Relaxed structures: Be2HgZnTe4

In Be2HgZnTe4, every Hg atom was replaced by Cd or Pb. Each began in the structure of Be2HgZnTe4, and the atoms and the lattice relaxed within its symmetry.

Be2HgZnTe4 (P3m1), relaxed in PBEsol+U (our DFT code):
{"group": "P3m1", "cell": {"a": 4.176, "c": 14.009}, "sites": [["Be", "1a", 0, 0, 0.2645], ["Be", "1c", "2/3", "1/3", 0.4931], ["Hg", "1c", "2/3", "1/3", 0.0166], ["Te", "1a", 0, 0, 0.4391], ["Te", "1a", 0, 0, 0.9219], ["Te", "1c", "2/3", "1/3", 0.2125], ["Te", "1c", "2/3", "1/3", 0.6663], ["Zn", "1a", 0, 0, 0.736]]}

Be2HgZnTe4 (P3m1), relaxed in r2SCAN+D3(BJ) (GPAW):
{"group": "P3m1", "cell": {"a": 4.177, "c": 14.055}, "sites": [["Be", "1a", 0, 0, 0.265], ["Be", "1c", "2/3", "1/3", 0.4944], ["Hg", "1c", "2/3", "1/3", 0.0163], ["Te", "1a", 0, 0, 0.4394], ["Te", "1a", 0, 0, 0.9198], ["Te", "1c", "2/3", "1/3", 0.2121], ["Te", "1c", "2/3", "1/3", 0.6674], ["Zn", "1a", 0, 0, 0.7357]]}

Be2HgZnTe4 (P3m1), relaxed in HISS+SOC (our DFT code):
{"group": "P3m1", "cell": {"a": 4.193, "c": 14.026}, "sites": [["Be", "1a", 0, 0, 0.264], ["Be", "1c", "2/3", "1/3", 0.4937], ["Hg", "1c", "2/3", "1/3", 0.0152], ["Te", "1a", 0, 0, 0.4388], ["Te", "1a", 0, 0, 0.9234], ["Te", "1c", "2/3", "1/3", 0.2107], ["Te", "1c", "2/3", "1/3", 0.6674], ["Zn", "1a", 0, 0, 0.7368]]}

Be2CdZnTe4 (P3m1), relaxed in PBEsol (VASP):
{"group": "P3m1", "cell": {"a": 4.173, "c": 14.006}, "sites": [["Be", "1a", 0, 0, 0.265], ["Be", "1c", "2/3", "1/3", 0.4937], ["Cd", "1c", "2/3", "1/3", 0.0141], ["Te", "1a", 0, 0, 0.4398], ["Te", "1a", 0, 0, 0.9217], ["Te", "1c", "2/3", "1/3", 0.2121], ["Te", "1c", "2/3", "1/3", 0.6674], ["Zn", "1a", 0, 0, 0.7362]]}

Be2CdZnTe4 (P3m1), relaxed in PBEsol+U (our DFT code):
{"group": "P3m1", "cell": {"a": 4.172, "c": 14.006}, "sites": [["Be", "1a", 0, 0, 0.2649], ["Be", "1c", "2/3", "1/3", 0.4934], ["Cd", "1c", "2/3", "1/3", 0.0143], ["Te", "1a", 0, 0, 0.4396], ["Te", "1a", 0, 0, 0.9223], ["Te", "1c", "2/3", "1/3", 0.2121], ["Te", "1c", "2/3", "1/3", 0.6669], ["Zn", "1a", 0, 0, 0.7365]]}

Be2CdZnTe4 (P3m1), relaxed in r2SCAN+D3(BJ) (GPAW):
{"group": "P3m1", "cell": {"a": 4.174, "c": 14.031}, "sites": [["Be", "1a", 0, 0, 0.2651], ["Be", "1c", "2/3", "1/3", 0.4946], ["Cd", "1c", "2/3", "1/3", 0.0136], ["Te", "1a", 0, 0, 0.4398], ["Te", "1a", 0, 0, 0.9211], ["Te", "1c", "2/3", "1/3", 0.2112], ["Te", "1c", "2/3", "1/3", 0.6682], ["Zn", "1a", 0, 0, 0.7364]]}

Be2CdZnTe4 (P3m1), relaxed in HISS+SOC (our DFT code):
{"group": "P3m1", "cell": {"a": 4.194, "c": 14.07}, "sites": [["Be", "1a", 0, 0, 0.2654], ["Be", "1c", "2/3", "1/3", 0.4942], ["Cd", "1c", "2/3", "1/3", 0.0134], ["Te", "1a", 0, 0, 0.4395], ["Te", "1a", 0, 0, 0.9223], ["Te", "1c", "2/3", "1/3", 0.2115], ["Te", "1c", "2/3", "1/3", 0.6674], ["Zn", "1a", 0, 0, 0.7363]]}

Be2PbZnTe4 (P3m1), unstable to distortion according to a learned potential, relaxed in PBEsol (VASP):
{"group": "P3m1", "cell": {"a": 4.13, "c": 15.238}, "sites": [["Be", "1a", 0, 0, 0.2847], ["Be", "1c", "2/3", "1/3", 0.4956], ["Pb", "1c", "2/3", "1/3", 0.0127], ["Te", "1a", 0, 0, 0.4482], ["Te", "1a", 0, 0, 0.8941], ["Te", "1c", "2/3", "1/3", 0.236], ["Te", "1c", "2/3", "1/3", 0.6586], ["Zn", "1a", 0, 0, 0.7203]]}

Be2PbZnTe4 (P3m1), unstable to distortion according to a learned potential, relaxed in r2SCAN (our DFT code):
{"group": "P3m1", "cell": {"a": 4.168, "c": 15.407}, "sites": [["Be", "1a", 0, 0, 0.285], ["Be", "1c", "2/3", "1/3", 0.4962], ["Pb", "1c", "2/3", "1/3", 0.0109], ["Te", "1a", 0, 0, 0.4488], ["Te", "1a", 0, 0, 0.8937], ["Te", "1c", "2/3", "1/3", 0.2363], ["Te", "1c", "2/3", "1/3", 0.6595], ["Zn", "1a", 0, 0, 0.7197]]}

Be2PbZnTe4 (P3m1), unstable to distortion according to a learned potential, relaxed in PBEsol+U (our DFT code):
{"group": "P3m1", "cell": {"a": 4.13, "c": 15.246}, "sites": [["Be", "1a", 0, 0, 0.2848], ["Be", "1c", "2/3", "1/3", 0.4953], ["Pb", "1c", "2/3", "1/3", 0.013], ["Te", "1a", 0, 0, 0.448], ["Te", "1a", 0, 0, 0.8946], ["Te", "1c", "2/3", "1/3", 0.2363], ["Te", "1c", "2/3", "1/3", 0.6579], ["Zn", "1a", 0, 0, 0.7202]]}

Be2PbZnTe4 (P3m1), unstable to distortion according to a learned potential, relaxed in r2SCAN+D3(BJ) (GPAW):
{"group": "P3m1", "cell": {"a": 4.135, "c": 15.319}, "sites": [["Be", "1a", 0, 0, 0.2853], ["Be", "1c", "2/3", "1/3", 0.4964], ["Pb", "1c", "2/3", "1/3", 0.0111], ["Te", "1a", 0, 0, 0.4489], ["Te", "1a", 0, 0, 0.8928], ["Te", "1c", "2/3", "1/3", 0.2365], ["Te", "1c", "2/3", "1/3", 0.6595], ["Zn", "1a", 0, 0, 0.7195]]}

Be2PbZnTe4 (P3m1), unstable to distortion according to a learned potential, relaxed in HISS+SOC (our DFT code):
{"group": "P3m1", "cell": {"a": 4.149, "c": 15.37}, "sites": [["Be", "1a", 0, 0, 0.2852], ["Be", "1c", "2/3", "1/3", 0.4956], ["Pb", "1c", "2/3", "1/3", 0.0103], ["Te", "1a", 0, 0, 0.4488], ["Te", "1a", 0, 0, 0.8946], ["Te", "1c", "2/3", "1/3", 0.2373], ["Te", "1c", "2/3", "1/3", 0.6589], ["Zn", "1a", 0, 0, 0.7192]]}

Be2PbZnTe4 (P3m1), held on the lattice of Be2HgZnTe4, relaxed in HSE06 (our DFT code):
{"group": "P3m1", "cell": {"a": 4.208, "c": 14.1}, "sites": [["Be", "1a", 0, 0, 0.2801], ["Be", "1c", "2/3", "1/3", 0.4919], ["Pb", "1c", "2/3", "1/3", 0.0156], ["Te", "1a", 0, 0, 0.4493], ["Te", "1a", 0, 0, 0.8975], ["Te", "1c", "2/3", "1/3", 0.2385], ["Te", "1c", "2/3", "1/3", 0.661], ["Zn", "1a", 0, 0, 0.7161]]}

Be2PbZnTe4 (P3m1), held on the lattice of Be2HgZnTe4, relaxed in PBEsol (VASP):
{"group": "P3m1", "cell": {"a": 4.178, "c": 14.009}, "sites": [["Be", "1a", 0, 0, 0.2791], ["Be", "1c", "2/3", "1/3", 0.4913], ["Pb", "1c", "2/3", "1/3", 0.0166], ["Te", "1a", 0, 0, 0.4495], ["Te", "1a", 0, 0, 0.8972], ["Te", "1c", "2/3", "1/3", 0.2386], ["Te", "1c", "2/3", "1/3", 0.6614], ["Zn", "1a", 0, 0, 0.7163]]}

Be2PbZnTe4 (P3m1), held on the lattice of Be2HgZnTe4, relaxed in r2SCAN (our DFT code):
{"group": "P3m1", "cell": {"a": 4.211, "c": 14.133}, "sites": [["Be", "1a", 0, 0, 0.2798], ["Be", "1c", "2/3", "1/3", 0.4931], ["Pb", "1c", "2/3", "1/3", 0.0152], ["Te", "1a", 0, 0, 0.4493], ["Te", "1a", 0, 0, 0.8967], ["Te", "1c", "2/3", "1/3", 0.2372], ["Te", "1c", "2/3", "1/3", 0.6623], ["Zn", "1a", 0, 0, 0.7165]]}

Be2PbZnTe4 (P3m1), held on the lattice of Be2HgZnTe4, relaxed in PBEsol+U (our DFT code):
{"group": "P3m1", "cell": {"a": 4.176, "c": 14.008}, "sites": [["Be", "1a", 0, 0, 0.2792], ["Be", "1c", "2/3", "1/3", 0.491], ["Pb", "1c", "2/3", "1/3", 0.0169], ["Te", "1a", 0, 0, 0.4492], ["Te", "1a", 0, 0, 0.8976], ["Te", "1c", "2/3", "1/3", 0.2388], ["Te", "1c", "2/3", "1/3", 0.6608], ["Zn", "1a", 0, 0, 0.7164]]}

Be2PbZnTe4 (P3m1), held on the lattice of Be2HgZnTe4, relaxed in r2SCAN+D3(BJ) (GPAW):
{"group": "P3m1", "cell": {"a": 4.177, "c": 14.053}, "sites": [["Be", "1a", 0, 0, 0.2795], ["Be", "1c", "2/3", "1/3", 0.493], ["Pb", "1c", "2/3", "1/3", 0.0156], ["Te", "1a", 0, 0, 0.4494], ["Te", "1a", 0, 0, 0.8963], ["Te", "1c", "2/3", "1/3", 0.2373], ["Te", "1c", "2/3", "1/3", 0.6624], ["Zn", "1a", 0, 0, 0.7165]]}

Be2PbZnTe4 (P3m1), held on the lattice of Be2HgZnTe4, relaxed in HISS+SOC (our DFT code):
{"group": "P3m1", "cell": {"a": 4.193, "c": 14.026}, "sites": [["Be", "1a", 0, 0, 0.2795], ["Be", "1c", "2/3", "1/3", 0.4923], ["Pb", "1c", "2/3", "1/3", 0.015], ["Te", "1a", 0, 0, 0.4492], ["Te", "1a", 0, 0, 0.8978], ["Te", "1c", "2/3", "1/3", 0.2379], ["Te", "1c", "2/3", "1/3", 0.662], ["Zn", "1a", 0, 0, 0.7163]]}
